Crystal record: Sc4LaZn (Pmma)

This crystal was built from Mg4LaZn (Pmma) by replacing Mg by Sc.

Structure relaxed by PBEsol in the program VASP. Relaxed separately: the machine-learned potential PET-OMAD-S.

Computing times, on virtual CPUs of a shared Intel Xeon server
Method | k-points | One run
PBEsol (VASP) | 4×7×4 | 3.5 min on 6 CPUs
PET-OMAD-S | n/a | under 1 s on 1 CPU
One run is the wall time to compute the 12-atom cell from scratch, at fixed geometry with those k-points, plus any analysis of its bands, orbitals and charges, which differs between methods.

A machine-learned potential finds that this structure, once disturbed, distorts and gains at least 37 meV per atom. The density of states is a broadened average over interpolated bands, and can be 20% or more from the value at the Fermi level itself.

data_Sc4LaZn
_symmetry_space_group_name_H-M 'Pmma'
_symmetry_Int_Tables_number 51
_cell_length_a 8.838
_cell_length_b 4.406
_cell_length_c 7.618
_cell_angle_alpha 90
_cell_angle_beta 90
_cell_angle_gamma 90
loop_
_atom_site_label
_atom_site_fract_x
_atom_site_fract_y
_atom_site_fract_z
Sc1 0 0 0
Sc2 0.25 0.5 0.0661
Sc3 0.0636 0.5 0.7018
Zn1 0.75 0 0.2026
La1 0.25 0 0.3909

Property | PBEsol | PET-OMAD-S
Formation energy (eV/atom) | 0.013 | 0.005
Volume per atom (Å³) | 24.72 | 24.74
Bulk modulus (GPa) | n/a | 45
Density of states within 0.4 eV of E_F (states/eV per atom) | 1.72 | n/a

It has no band gap in PBEsol, and the states at the Fermi level are mainly Sc d. PBEsol in the program GPAW has no result, as it didn't converge within the allowed steps.

At 0 K, PET-OMAD-S finds no imaginary vibration in a supercell of 24 atoms.